Relaxed structures: Cd3HgS2Se2

Shear strain was applied to Cd3HgS2Se2 between [0001] and [11-20]. The strain is the decrease of the right angle between them, in hundredths of a radian. Only the atoms relaxed in the strained cells.

Cd3HgS2Se2 (R3m), +1.12% shear strain between [0001] and [11-20], relaxed in HSE06 (our DFT code):
8
Lattice="-0.0119 -2.1289 3.6874 -0.0119 -2.1289 -3.6874 13.9323 2.2069 -1.2291" pbc="T T T"
Se 9.557 0.06 -2.458
Hg 3.551 -2.111 -1.229
S 6.11 -2.094 -1.229
Cd 13.826 -2.058 -1.229
Se 2.581 0.021 0
Cd 10.509 0.057 0
S 13.059 0.075 0
Cd 6.881 -2.097 1.229

Cd3HgS2Se2 (R3m), +1.12% shear strain between [0001] and [11-20], relaxed in PBEsol (our DFT code):
8
Lattice="-0.0118 -2.1083 3.6517 -0.0118 -2.1083 -3.6517 13.7987 2.1855 -1.2172" pbc="T T T"
Se 9.465 0.06 -2.435
Hg 3.524 -2.089 -1.217
S 6.06 -2.074 -1.217
Cd 13.684 -2.04 -1.217
Se 2.545 0.023 0
Cd 10.412 0.057 0
S 12.934 0.073 0
Cd 6.816 -2.077 1.217

Cd3HgS2Se2 (R3m), +1.12% shear strain between [0001] and [11-20], relaxed in r2SCAN (our DFT code):
8
Lattice="-0.0119 -2.1267 3.6836 -0.0119 -2.1267 -3.6836 13.9206 2.2046 -1.2279" pbc="T T T"
Se 9.549 0.061 -2.456
Hg 3.554 -2.109 -1.228
S 6.115 -2.09 -1.228
Cd 13.807 -2.057 -1.228
Se 2.569 0.021 0
Cd 10.501 0.057 0
S 13.046 0.074 0
Cd 6.877 -2.094 1.228

Cd3HgS2Se2 (R3m), +1.12% shear strain between [0001] and [11-20], relaxed in r2SCAN+D3(BJ)-ATM (our DFT code):
8
Lattice="-0.0119 -2.1181 3.6686 -0.0119 -2.1181 -3.6686 13.864 2.1956 -1.2229" pbc="T T T"
Se 9.509 0.061 -2.446
Hg 3.542 -2.101 -1.223
S 6.091 -2.081 -1.223
Cd 13.75 -2.049 -1.223
Se 2.557 0.021 0
Cd 10.459 0.057 0
S 12.995 0.073 0
Cd 6.848 -2.085 1.223

Cd3HgS2Se2 (R3m), +1.12% shear strain between [0001] and [11-20], relaxed in LDA (CP2K):
8
Lattice="-0.0117 -2.0969 3.632 -0.0117 -2.0969 -3.632 13.7079 2.1737 -1.2107" pbc="T T T"
Se 9.402 0.06 -2.421
Hg 3.495 -2.08 -1.211
S 6.013 -2.061 -1.211
Cd 13.603 -2.028 -1.211
Se 2.534 0.021 0
Cd 10.338 0.057 0
S 12.85 0.073 0
Cd 6.773 -2.065 1.211

Cd3HgS2Se2 (R3m), +2.25% shear strain between [0001] and [11-20], relaxed in HSE06 (our DFT code):
8
Lattice="-0.0239 -2.1289 3.6874 -0.0239 -2.1289 -3.6874 13.9443 2.2855 -1.2291" pbc="T T T"
Se 9.557 0.121 -2.458
Hg 3.538 -2.093 -1.23
S 6.098 -2.058 -1.229
Se 2.581 0.043 0
Cd 10.509 0.115 0
S 13.059 0.15 0
Cd 6.869 -2.064 1.23
Cd 13.838 0.143 2.458

Cd3HgS2Se2 (R3m), +2.25% shear strain between [0001] and [11-20], relaxed in PBEsol (our DFT code):
8
Lattice="-0.0237 -2.1083 3.6517 -0.0237 -2.1083 -3.6517 13.8106 2.2635 -1.2172" pbc="T T T"
Cd 6.827 0.063 -2.434
Se 9.465 0.121 -2.435
Hg 3.512 -2.069 -1.218
S 6.048 -2.038 -1.217
Se 2.545 0.046 -0.001
Cd 10.412 0.114 0
S 12.934 0.146 0
Cd 13.696 0.139 2.435

Cd3HgS2Se2 (R3m), +2.25% shear strain between [0001] and [11-20], relaxed in r2SCAN (our DFT code):
8
Lattice="-0.0239 -2.1267 3.6836 -0.0239 -2.1267 -3.6836 13.9326 2.2832 -1.2279" pbc="T T T"
Se 9.549 0.122 -2.456
Hg 3.542 -2.092 -1.229
S 6.103 -2.053 -1.227
Se 2.569 0.043 -0.001
Cd 10.501 0.115 0
S 13.047 0.148 0
Cd 6.865 -2.06 1.228
Cd 13.819 0.141 2.456

Cd3HgS2Se2 (R3m), +2.25% shear strain between [0001] and [11-20], relaxed in r2SCAN+D3(BJ)-ATM (our DFT code):
8
Lattice="-0.0238 -2.1181 3.6686 -0.0238 -2.1181 -3.6686 13.876 2.2739 -1.2229" pbc="T T T"
Se 9.509 0.123 -2.446
Hg 3.53 -2.084 -1.224
S 6.08 -2.045 -1.222
Se 2.557 0.043 -0.001
Cd 10.459 0.115 0
S 12.995 0.148 0
Cd 6.836 -2.052 1.224
Cd 13.762 0.14 2.446

Cd3HgS2Se2 (R3m), +2.25% shear strain between [0001] and [11-20], relaxed in LDA (CP2K):
8
Lattice="-0.0236 -2.0969 3.632 -0.0236 -2.0969 -3.632 13.7197 2.2512 -1.2107" pbc="T T T"
Cd 6.785 0.064 -2.421
Se 9.402 0.121 -2.421
Hg 3.484 -2.063 -1.211
S 6.001 -2.026 -1.21
Se 2.534 0.043 0
Cd 10.338 0.114 0
S 12.85 0.146 0
Cd 13.615 0.139 2.421

Cd3HgS2Se2 (R3m), +3.38% shear strain between [0001] and [11-20], relaxed in HSE06 (our DFT code):
8
Lattice="-0.036 -2.1289 3.6874 -0.036 -2.1289 -3.6874 13.9564 2.3642 -1.2291" pbc="T T T"
Cd 6.893 0.097 -2.457
Se 9.557 0.182 -2.458
Hg 3.526 -2.075 -1.23
S 6.086 -2.022 -1.228
Cd 13.874 2.344 -1.229
Se 2.581 0.064 -0.001
Cd 10.509 0.173 0
S 13.059 0.225 0

Cd3HgS2Se2 (R3m), +3.38% shear strain between [0001] and [11-20], relaxed in PBEsol (our DFT code):
8
Lattice="-0.0356 -2.1083 3.6517 -0.0356 -2.1083 -3.6517 13.8225 2.3414 -1.2172" pbc="T T T"
Cd 6.827 0.094 -2.433
Se 9.465 0.182 -2.435
Hg 3.5 -2.051 -1.219
S 6.036 -2.003 -1.216
Cd 13.731 2.317 -1.217
Se 2.545 0.068 -0.001
Cd 10.412 0.171 -0.001
S 12.935 0.22 0.001

Cd3HgS2Se2 (R3m), +3.38% shear strain between [0001] and [11-20], relaxed in r2SCAN (our DFT code):
8
Lattice="-0.0359 -2.1267 3.6836 -0.0359 -2.1267 -3.6836 13.9446 2.3618 -1.2279" pbc="T T T"
Cd 6.889 0.1 -2.454
Se 9.549 0.183 -2.456
Hg 3.53 -2.075 -1.23
S 6.091 -2.016 -1.226
Cd 13.855 2.338 -1.227
Se 2.569 0.064 -0.001
Cd 10.501 0.173 0
S 13.047 0.223 0.001

Cd3HgS2Se2 (R3m), +3.38% shear strain between [0001] and [11-20], relaxed in r2SCAN+D3(BJ)-ATM (our DFT code):
8
Lattice="-0.0358 -2.1181 3.6686 -0.0358 -2.1181 -3.6686 13.888 2.3522 -1.2229" pbc="T T T"
Cd 6.86 0.099 -2.444
Se 9.509 0.184 -2.446
Hg 3.518 -2.067 -1.225
S 6.068 -2.008 -1.221
Cd 13.798 2.328 -1.222
Se 2.556 0.064 -0.001
Cd 10.459 0.173 -0.001
S 12.995 0.222 0.001

Cd3HgS2Se2 (R3m), +3.38% shear strain between [0001] and [11-20], relaxed in LDA (CP2K):
8
Lattice="-0.0354 -2.0969 3.632 -0.0354 -2.0969 -3.632 13.7315 2.3287 -1.2107" pbc="T T T"
Cd 6.785 0.096 -2.42
Se 9.402 0.182 -2.422
Hg 3.472 -2.045 -1.212
S 5.989 -1.99 -1.209
Cd 13.651 2.305 -1.21
Se 2.534 0.064 -0.001
Cd 10.338 0.171 -0.001
S 12.85 0.22 0
